Relaxed structures: Pt2Pd3RuSi3

A uniaxial stress strained Pt2Pd3RuSi3 along [100]. Positive strain is tensile. Indices refer to the conventional cell of the ordered crystal (Pm). The atoms and the rest of the lattice relaxed, so that the only stress is the imposed one.

Pt2Pd3RuSi3 (Pm), relaxed in r2SCAN (VASP):
{"group": "Pm", "cell": {"a": 6.147, "b": 3.685, "c": 6.191, "beta": 111.78}, "sites": [["Pd", "1a", 0.2641, 0, 0.9749], ["Pd", "1a", 0.7372, 0, 0.7397], ["Pd", "1b", 0.044, 0.5, 0.6223], ["Pt", "1a", 0.9893, 0, 0.2604], ["Pt", "1b", 0.6278, 0.5, 0.0649], ["Ru", "1b", 0.3767, 0.5, 0.3813], ["Si", "1a", 0.3254, 0, 0.6213], ["Si", "1a", 0.6291, 0, 0.3286], ["Si", "1b", 0.0064, 0.5, 0.0067]]}

Pt2Pd3RuSi3 (Pm), relaxed in PBEsol (VASP):
{"group": "Pm", "cell": {"a": 6.14, "b": 3.649, "c": 6.163, "beta": 112.81}, "sites": [["Pd", "1a", 0.2607, 0, 0.9784], ["Pd", "1a", 0.7418, 0, 0.7422], ["Pd", "1b", 0.04, 0.5, 0.6182], ["Pt", "1a", 0.9889, 0, 0.261], ["Pt", "1b", 0.6195, 0.5, 0.051], ["Ru", "1b", 0.3812, 0.5, 0.3838], ["Si", "1a", 0.3299, 0, 0.6303], ["Si", "1a", 0.6328, 0, 0.3295], ["Si", "1b", 0.0053, 0.5, 0.0055]]}

Pt2Pd3RuSi3 (Pm), -0.75% uniaxial strain along [100], relaxed in r2SCAN (VASP):
{"group": "Pm", "cell": {"a": 6.1, "b": 3.696, "c": 6.205, "beta": 111.58}, "sites": [["Pd", "1a", 0.265, 0, 0.9736], ["Pd", "1a", 0.7371, 0, 0.7408], ["Pd", "1b", 0.0416, 0.5, 0.6212], ["Pt", "1a", 0.9903, 0, 0.2596], ["Pt", "1b", 0.6291, 0.5, 0.0672], ["Ru", "1b", 0.3768, 0.5, 0.3815], ["Si", "1a", 0.3237, 0, 0.6198], ["Si", "1a", 0.629, 0, 0.33], ["Si", "1b", 0.0075, 0.5, 0.0064]]}

Pt2Pd3RuSi3 (Pm), -0.75% uniaxial strain along [100], relaxed in PBEsol (VASP):
{"group": "Pm", "cell": {"a": 6.094, "b": 3.659, "c": 6.18, "beta": 112.61}, "sites": [["Pd", "1a", 0.2616, 0, 0.9768], ["Pd", "1a", 0.7413, 0, 0.7434], ["Pd", "1b", 0.0371, 0.5, 0.6166], ["Pt", "1a", 0.9901, 0, 0.2602], ["Pt", "1b", 0.6214, 0.5, 0.0545], ["Ru", "1b", 0.3813, 0.5, 0.3839], ["Si", "1a", 0.3279, 0, 0.6283], ["Si", "1a", 0.633, 0, 0.3312], ["Si", "1b", 0.0063, 0.5, 0.0051]]}

Pt2Pd3RuSi3 (Pm), -1.5% uniaxial strain along [100], relaxed in r2SCAN (VASP):
{"group": "Pm", "cell": {"a": 6.054, "b": 3.707, "c": 6.219, "beta": 111.39}, "sites": [["Pd", "1a", 0.2659, 0, 0.9723], ["Pd", "1a", 0.737, 0, 0.7421], ["Pd", "1b", 0.0391, 0.5, 0.6199], ["Pt", "1a", 0.9911, 0, 0.259], ["Pt", "1b", 0.6303, 0.5, 0.0691], ["Ru", "1b", 0.3769, 0.5, 0.3818], ["Si", "1a", 0.3221, 0, 0.6183], ["Si", "1a", 0.6289, 0, 0.3313], ["Si", "1b", 0.0086, 0.5, 0.0062]]}

Pt2Pd3RuSi3 (Pm), -1.5% uniaxial strain along [100], relaxed in PBEsol (VASP):
{"group": "Pm", "cell": {"a": 6.048, "b": 3.67, "c": 6.195, "beta": 112.41}, "sites": [["Pd", "1a", 0.2626, 0, 0.9753], ["Pd", "1a", 0.741, 0, 0.7447], ["Pd", "1b", 0.0341, 0.5, 0.6149], ["Pt", "1a", 0.9913, 0, 0.2594], ["Pt", "1b", 0.6231, 0.5, 0.0575], ["Ru", "1b", 0.3815, 0.5, 0.3843], ["Si", "1a", 0.3259, 0, 0.6265], ["Si", "1a", 0.6332, 0, 0.3327], ["Si", "1b", 0.0073, 0.5, 0.0047]]}

Pt2Pd3RuSi3 (Pm), -2.25% uniaxial strain along [100], relaxed in r2SCAN (VASP):
{"group": "Pm", "cell": {"a": 6.008, "b": 3.719, "c": 6.234, "beta": 111.2}, "sites": [["Pd", "1a", 0.2669, 0, 0.9708], ["Pd", "1a", 0.7369, 0, 0.7435], ["Pd", "1b", 0.0363, 0.5, 0.6186], ["Pt", "1a", 0.992, 0, 0.2581], ["Pt", "1b", 0.6315, 0.5, 0.0712], ["Ru", "1b", 0.3771, 0.5, 0.3822], ["Si", "1a", 0.3204, 0, 0.6167], ["Si", "1a", 0.629, 0, 0.3328], ["Si", "1b", 0.0099, 0.5, 0.006]]}

Pt2Pd3RuSi3 (Pm), -2.25% uniaxial strain along [100], relaxed in PBEsol (VASP):
{"group": "Pm", "cell": {"a": 6.002, "b": 3.682, "c": 6.211, "beta": 112.22}, "sites": [["Pd", "1a", 0.2636, 0, 0.9737], ["Pd", "1a", 0.7407, 0, 0.7461], ["Pd", "1b", 0.0309, 0.5, 0.6131], ["Pt", "1a", 0.9925, 0, 0.2584], ["Pt", "1b", 0.6248, 0.5, 0.0606], ["Ru", "1b", 0.3817, 0.5, 0.3848], ["Si", "1a", 0.3238, 0, 0.6246], ["Si", "1a", 0.6334, 0, 0.3343], ["Si", "1b", 0.0086, 0.5, 0.0043]]}

Pt2Pd3RuSi3 (Pm), -2.25% uniaxial strain along [100], other dimensions held, relaxed in r2SCAN (VASP):
{"group": "Pm", "cell": {"a": 6.008, "b": 3.685, "c": 6.171, "beta": 111.31}, "sites": [["Pd", "1a", 0.2651, 0, 0.973], ["Pd", "1a", 0.7389, 0, 0.7438], ["Pd", "1b", 0.0367, 0.5, 0.6182], ["Pt", "1a", 0.991, 0, 0.2599], ["Pt", "1b", 0.6275, 0.5, 0.0636], ["Ru", "1b", 0.3789, 0.5, 0.3829], ["Si", "1a", 0.3237, 0, 0.6203], ["Si", "1a", 0.6294, 0, 0.3321], ["Si", "1b", 0.0087, 0.5, 0.0061]]}

Pt2Pd3RuSi3 (Pm), -2.25% uniaxial strain along [100], other dimensions held, relaxed in PBEsol (VASP):
{"group": "Pm", "cell": {"a": 6.002, "b": 3.649, "c": 6.143, "beta": 112.35}, "sites": [["Pd", "1a", 0.262, 0, 0.9765], ["Pd", "1a", 0.7428, 0, 0.7457], ["Pd", "1b", 0.0322, 0.5, 0.6137], ["Pt", "1a", 0.9912, 0, 0.2603], ["Pt", "1b", 0.6202, 0.5, 0.0517], ["Ru", "1b", 0.3833, 0.5, 0.3855], ["Si", "1a", 0.3275, 0, 0.6287], ["Si", "1a", 0.6334, 0, 0.3331], ["Si", "1b", 0.0076, 0.5, 0.0049]]}
